Relaxed structures: Sr2CuO4

Films of Sr2CuO4 with (001) faces were cut to different thicknesses. Each has the bulk's composition, and bare surfaces. Indices refer to the conventional cell of the ordered crystal (I4/mmm). The in-plane lattice was held at the bulk's, and all atoms relaxed.

Sr2CuO4 (I4/mmm), relaxed in r2SCAN (VASP):
{"group": "I4/mmm", "cell": {"a": 3.854, "c": 12.297}, "sites": [["Cu", "2a", 0, 0, 0], ["O", "4c", 0, 0.5, 0], ["O", "4e", 0, 0, 0.1563], ["Sr", "4e", 0, 0, 0.3592]]}

Sr2CuO4 (I4/mmm), relaxed in PBEsol (Quantum ESPRESSO):
{"group": "I4/mmm", "cell": {"a": 3.835, "c": 12.159}, "sites": [["Cu", "2a", 0, 0, 0], ["O", "4c", 0, 0.5, 0], ["O", "4e", 0, 0, 0.1572], ["Sr", "4e", 0, 0, 0.3591]]}

The (001) surface of Sr2CuO4 (I4/mmm), 6.1 Å film, relaxed in r2SCAN (VASP):
7
Lattice="3.8539 0 0 0 3.8539 0 0 0 16.8346" pbc="T T F"
O 1.927 1.927 6.492
Sr 0 0 6.703
O 1.927 0 8.417
O 0 1.927 8.417
Cu 1.927 1.927 8.417
Sr 0 0 10.131
O 1.927 1.927 10.343

The (001) surface of Sr2CuO4 (I4/mmm), 6.1 Å film, relaxed in PBEsol (Quantum ESPRESSO):
7
Lattice="3.835 0 0 0 3.835 0 0 0 16.8346" pbc="T T F"
O 1.918 1.918 6.504
Sr 0 0 6.723
O 1.918 0 8.417
O 0 1.918 8.417
Cu 1.918 1.918 8.417
Sr 0 0 10.111
O 1.918 1.918 10.331

The (001) surface of Sr2CuO4 (I4/mmm), 12.2 Å film, relaxed in r2SCAN (VASP):
14
Lattice="3.8539 0 0 0 3.8539 0 0 0 22.9347" pbc="T T F"
O 1.927 1.927 6.469
Sr 0 0 6.683
O 1.927 0 8.37
O 0 1.927 8.37
Cu 1.927 1.927 8.388
Sr 0 0 10.127
O 1.927 1.927 10.317
O 0 0 12.618
Sr 1.927 1.927 12.807
Cu 0 0 14.547
O 1.927 0 14.565
O 0 1.927 14.565
Sr 1.927 1.927 16.251
O 0 0 16.465

The (001) surface of Sr2CuO4 (I4/mmm), 12.2 Å film, relaxed in PBEsol (Quantum ESPRESSO):
14
Lattice="3.835 0 0 0 3.835 0 0 0 22.9347" pbc="T T F"
O 1.918 1.918 6.513
Sr 0 0 6.736
O 1.918 0 8.4
O 0 1.918 8.4
Cu 1.918 1.918 8.421
Sr 0 0 10.143
O 1.918 1.918 10.34
O 0 0 12.595
Sr 1.918 1.918 12.791
Cu 0 0 14.513
O 1.918 0 14.535
O 0 1.918 14.535
Sr 1.918 1.918 16.199
O 0 0 16.421

The (001) surface of Sr2CuO4 (I4/mmm), 18.3 Å film, relaxed in r2SCAN (VASP):
21
Lattice="3.8539 0 0 0 3.8539 0 0 0 29.0348" pbc="T T F"
O 1.927 1.927 6.442
Sr 0 0 6.656
O 1.927 0 8.343
O 0 1.927 8.343
Cu 1.927 1.927 8.361
Sr 0 0 10.1
O 1.927 1.927 10.288
O 0 0 12.594
Sr 1.927 1.927 12.788
Cu 0 0 14.517
O 1.927 0 14.517
O 0 1.927 14.517
Sr 1.927 1.927 16.247
O 0 0 16.441
O 1.927 1.927 18.746
Sr 0 0 18.934
O 1.927 0 20.692
O 0 1.927 20.692
Cu 1.927 1.927 20.674
Sr 0 0 22.379
O 1.927 1.927 22.592

The (001) surface of Sr2CuO4 (I4/mmm), 18.3 Å film, relaxed in PBEsol (Quantum ESPRESSO):
21
Lattice="3.835 0 0 0 3.835 0 0 0 29.0348" pbc="T T F"
O 1.918 1.918 6.517
Sr 0 0 6.74
O 1.918 0 8.405
O 0 1.918 8.405
Cu 1.918 1.918 8.425
Sr 0 0 10.15
O 1.918 1.918 10.343
O 0 0 12.603
Sr 1.918 1.918 12.805
Cu 0 0 14.517
O 1.918 0 14.517
O 0 1.918 14.517
Sr 1.918 1.918 16.23
O 0 0 16.432
O 1.918 1.918 18.692
Sr 0 0 18.885
O 1.918 0 20.63
O 0 1.918 20.63
Cu 1.918 1.918 20.61
Sr 0 0 22.294
O 1.918 1.918 22.517
